Relaxed structures: Ta2Ni9Al

One point defect at a time was put into Ta2Ni9Al: Al-on-Ni antisite (site 4 of 4); Ta vacancy. The perfect cell has 48 atoms. Its lattice was held, and the atoms relaxed.

A neutral Al-on-Ni antisite (site 4 of 4) in Ta2Ni9Al (P4/mmm), 48-atom cell, relaxed in r2SCAN:
48
Lattice="0 7.2252 0 -7.2252 0 0 -3.6126 -3.6126 10.7401" pbc="T T T"
Al -3.613 0.012 0.012
Al -3.613 3.601 0.012
Ni -5.391 5.419 0.004
Ni -1.835 5.419 0.004
Ni -5.453 -0.022 1.75
Ni -1.772 -0.022 1.75
Al -7.225 1.806 1.667
Ni -3.613 1.806 1.735
Ni -5.453 3.635 1.75
Ni -1.772 3.635 1.75
Ni -7.225 5.419 1.755
Ni -3.613 5.419 1.764
Ta -3.613 0.045 3.484
Ta -3.613 3.568 3.484
Ta -7.225 -0.096 3.577
Ni -5.473 1.806 3.589
Ni -1.752 1.806 3.589
Ta -7.225 3.708 3.577
Ni -5.379 5.419 3.577
Ni -1.846 5.419 3.577
Ni -7.225 -1.806 5.412
Ni -5.405 0.002 5.385
Ni -1.821 0.002 5.385
Ni -7.225 1.806 5.379
Ni -3.613 1.806 5.388
Ni -5.405 3.61 5.385
Ni -1.821 3.61 5.385
Ni -3.613 5.419 5.358
Ni -9.024 -1.806 7.165
Ni -5.426 -1.806 7.165
Ta -7.225 0.022 7.244
Ta -3.613 -0.022 7.247
Ni -9.043 1.806 7.168
Ni -5.407 1.806 7.168
Ta -7.225 3.59 7.244
Ta -3.613 3.634 7.247
Ni -3.613 1.806 8.949
Ni -7.225 -1.806 8.972
Ni -3.613 -1.806 8.995
Ni -9.018 -0.005 8.985
Ni -5.433 -0.005 8.985
Ni -7.225 1.806 8.997
Ni -9.018 3.618 8.985
Ni -5.433 3.618 8.985
Ni -9.054 -1.806 10.722
Ni -5.396 -1.806 10.722
Al -3.613 0.096 10.666
Al -3.613 3.517 10.666

A neutral Al-on-Ni antisite (site 4 of 4) in Ta2Ni9Al (P4/mmm), 48-atom cell, relaxed in PBEsol:
48
Lattice="0 7.203 0 -7.203 0 0 -3.6015 -3.6015 10.7255" pbc="T T T"
Al -3.602 0.012 0.011
Al -3.602 3.589 0.011
Ni -5.373 5.402 0.003
Ni -1.83 5.402 0.003
Al -7.203 1.801 1.67
Ni -3.602 1.801 1.737
Ni -5.433 -0.022 1.752
Ni -1.77 -0.022 1.752
Ni -5.433 3.624 1.752
Ni -1.77 3.624 1.752
Ni -7.203 5.402 1.757
Ni -3.602 5.402 1.766
Ta -3.602 0.044 3.485
Ta -3.602 3.558 3.485
Ta -7.203 -0.094 3.575
Ni -5.452 1.801 3.587
Ni -1.751 1.801 3.587
Ta -7.203 3.695 3.575
Ni -5.363 5.402 3.574
Ni -1.84 5.402 3.574
Ni -7.203 -1.801 5.404
Ni -5.389 0.001 5.378
Ni -1.814 0.001 5.378
Ni -7.203 1.801 5.37
Ni -3.602 1.801 5.381
Ni -5.389 3.6 5.378
Ni -1.814 3.6 5.378
Ni -3.602 5.402 5.352
Ni -8.996 -1.801 7.154
Ni -5.41 -1.801 7.154
Ta -7.203 0.022 7.229
Ta -3.602 -0.021 7.233
Ni -9.015 1.801 7.157
Ni -5.391 1.801 7.157
Ta -7.203 3.58 7.229
Ta -3.602 3.623 7.233
Ni -3.602 1.801 8.933
Ni -7.203 -1.801 8.955
Ni -3.602 -1.801 8.979
Ni -8.991 -0.005 8.968
Ni -5.415 -0.005 8.968
Ni -7.203 1.801 8.98
Ni -8.991 3.606 8.968
Ni -5.415 3.606 8.968
Ni -9.026 -1.801 10.708
Ni -5.38 -1.801 10.708
Al -3.602 0.097 10.651
Al -3.602 3.505 10.651

A neutral Ta vacancy in Ta2Ni9Al (P4/mmm), 48-atom cell, relaxed in r2SCAN:
{"group": "I4mm", "cell": {"a": 7.225, "c": 21.48}, "sites": [["Al", "2a", 0, 0, 0.0001], ["Al", "2a", 0, 0, 0.4995], ["Al", "4b", 0, 0.5, 0.0039], ["Ni", "8c", 0.2464, 0.2464, 0.1658], ["Ni", "8c", 0.2491, 0.2491, 0.0002], ["Ni", "8c", 0.2498, 0.2498, 0.8341], ["Ni", "8d", 0, 0.2451, 0.0832], ["Ni", "8d", 0, 0.2466, 0.2489], ["Ni", "8d", 0, 0.2482, 0.5814], ["Ni", "8d", 0, 0.2484, 0.7499], ["Ni", "8d", 0, 0.2523, 0.4186], ["Ni", "8d", 0, 0.2527, 0.9184], ["Ta", "2a", 0, 0, 0.3364], ["Ta", "2a", 0, 0, 0.6632], ["Ta", "2a", 0, 0, 0.8371], ["Ta", "4b", 0, 0.5, 0.1623], ["Ta", "4b", 0, 0.5, 0.333]]}

A neutral Ta vacancy in Ta2Ni9Al (P4/mmm), 48-atom cell, relaxed in PBEsol:
{"group": "I4mm", "cell": {"a": 7.203, "c": 21.451}, "sites": [["Al", "2a", 0, 0, 0.0003], ["Al", "2a", 0, 0, 0.4996], ["Al", "4b", 0, 0.5, 0.0037], ["Ni", "8c", 0.2464, 0.2464, 0.1659], ["Ni", "8c", 0.2491, 0.2491, 0.0002], ["Ni", "8c", 0.2498, 0.2498, 0.8339], ["Ni", "8d", 0, 0.2451, 0.0835], ["Ni", "8d", 0, 0.2466, 0.2489], ["Ni", "8d", 0, 0.2484, 0.5817], ["Ni", "8d", 0, 0.2485, 0.7499], ["Ni", "8d", 0, 0.2521, 0.4183], ["Ni", "8d", 0, 0.2525, 0.9182], ["Ta", "2a", 0, 0, 0.3361], ["Ta", "2a", 0, 0, 0.6634], ["Ta", "2a", 0, 0, 0.8368], ["Ta", "4b", 0, 0.5, 0.1626], ["Ta", "4b", 0, 0.5, 0.333]]}
